Relaxed structures: Pd4Cu

In Pd4Cu, one Cu atom in 5 was replaced by Ni, Zn or Ag. All runs used one cell of 25 atoms, in which the atoms and the lattice relaxed.

Pd4Cu (I4/mmm), relaxed in r2SCAN:
{"group": "I4/mmm", "cell": {"a": 2.748, "c": 18.874}, "sites": [["Cu", "2a", 0, 0, 0], ["Pd", "4e", 0, 0, 0.1976], ["Pd", "4e", 0, 0, 0.4078]]}

Pd4Cu (I4/mmm), relaxed in PBEsol:
{"group": "I4/mmm", "cell": {"a": 2.731, "c": 18.684}, "sites": [["Cu", "2a", 0, 0, 0], ["Pd", "4e", 0, 0, 0.1978], ["Pd", "4e", 0, 0, 0.4071]]}

Pd4Cu (I4/mmm), relaxed in HSE06:
{"group": "I4/mmm", "cell": {"a": 2.702, "c": 19.714}, "sites": [["Cu", "2a", 0, 0, 0], ["Pd", "4e", 0, 0, 0.1975], ["Pd", "4e", 0, 0, 0.4072]]}

Ni substituting for Cu in Pd4Cu (I4/mmm), 1 in 5, spin-polarized, relaxed in r2SCAN:
{"group": "I4/m", "cell": {"a": 6.169, "c": 18.726}, "sites": [["Cu", "8h", 0.098, 0.298, 0.5], ["Ni", "2a", 0, 0, 0], ["Pd", "4e", 0, 0, 0.1977], ["Pd", "4e", 0, 0, 0.4071], ["Pd", "16i", 0.0988, 0.3005, 0.3026], ["Pd", "16i", 0.0991, 0.2983, 0.0913]]}

Ni substituting for Cu in Pd4Cu (I4/mmm), 1 in 5, spin-polarized, relaxed in PBEsol:
{"group": "I4/m", "cell": {"a": 6.098, "c": 18.697}, "sites": [["Cu", "8h", 0.0995, 0.2993, 0.5], ["Ni", "2a", 0, 0, 0], ["Pd", "4e", 0, 0, 0.1978], ["Pd", "4e", 0, 0, 0.4069], ["Pd", "16i", 0.0992, 0.3003, 0.3025], ["Pd", "16i", 0.0996, 0.2987, 0.0922]]}

Ni substituting for Cu in Pd4Cu (I4/mmm), 1 in 5, spin-polarized, relaxed in HSE06:
{"group": "I4/m", "cell": {"a": 6.178, "c": 18.856}, "sites": [["Cu", "8h", 0.0969, 0.297, 0.5], ["Ni", "2a", 0, 0, 0], ["Pd", "4e", 0, 0, 0.1992], ["Pd", "4e", 0, 0, 0.4055], ["Pd", "16i", 0.097, 0.2996, 0.3019], ["Pd", "16i", 0.0975, 0.2978, 0.0928]]}

Zn substituting for Cu in Pd4Cu (I4/mmm), 1 in 5, relaxed in r2SCAN:
{"group": "I4/m", "cell": {"a": 6.157, "c": 18.874}, "sites": [["Cu", "8h", 0.0967, 0.297, 0.5], ["Pd", "4e", 0, 0, 0.1976], ["Pd", "4e", 0, 0, 0.4069], ["Pd", "16i", 0.0996, 0.2998, 0.0918], ["Pd", "16i", 0.1001, 0.3004, 0.3024], ["Zn", "2a", 0, 0, 0]]}

Zn substituting for Cu in Pd4Cu (I4/mmm), 1 in 5, relaxed in PBEsol:
{"group": "I4/m", "cell": {"a": 6.115, "c": 18.702}, "sites": [["Cu", "8h", 0.0969, 0.2975, 0.5], ["Pd", "4e", 0, 0, 0.1978], ["Pd", "4e", 0, 0, 0.4063], ["Pd", "16i", 0.0998, 0.3, 0.0927], ["Pd", "16i", 0.1002, 0.3003, 0.3022], ["Zn", "2a", 0, 0, 0]]}

Zn substituting for Cu in Pd4Cu (I4/mmm), 1 in 5, relaxed in HSE06:
{"group": "I4/m", "cell": {"a": 6.074, "c": 19.562}, "sites": [["Cu", "8h", 0.096, 0.2972, 0.5], ["Pd", "4e", 0, 0, 0.1974], ["Pd", "4e", 0, 0, 0.4065], ["Pd", "16i", 0.0998, 0.2995, 0.0921], ["Pd", "16i", 0.1, 0.3004, 0.3026], ["Zn", "2a", 0, 0, 0]]}

Ag substituting for Cu in Pd4Cu (I4/mmm), 1 in 5, relaxed in r2SCAN:
{"group": "I4/m", "cell": {"a": 6.132, "c": 19.278}, "sites": [["Ag", "2a", 0, 0, 0], ["Cu", "8h", 0.0959, 0.301, 0.5], ["Pd", "4e", 0, 0, 0.1974], ["Pd", "4e", 0, 0, 0.4078], ["Pd", "16i", 0.1002, 0.2989, 0.3013], ["Pd", "16i", 0.1033, 0.3051, 0.0956]]}

Ag substituting for Cu in Pd4Cu (I4/mmm), 1 in 5, relaxed in PBEsol:
{"group": "I4/m", "cell": {"a": 6.104, "c": 18.99}, "sites": [["Ag", "2a", 0, 0, 0], ["Cu", "8h", 0.0966, 0.3006, 0.5], ["Pd", "4e", 0, 0, 0.1977], ["Pd", "4e", 0, 0, 0.4068], ["Pd", "16i", 0.1001, 0.299, 0.3012], ["Pd", "16i", 0.103, 0.3048, 0.0961]]}

Ag substituting for Cu in Pd4Cu (I4/mmm), 1 in 5, relaxed in HSE06:
{"group": "I4/m", "cell": {"a": 6.045, "c": 20.009}, "sites": [["Ag", "2a", 0, 0, 0], ["Cu", "8h", 0.0943, 0.3, 0.5], ["Pd", "4e", 0, 0, 0.1976], ["Pd", "4e", 0, 0, 0.4069], ["Pd", "16i", 0.1, 0.2993, 0.3015], ["Pd", "16i", 0.1029, 0.304, 0.0958]]}
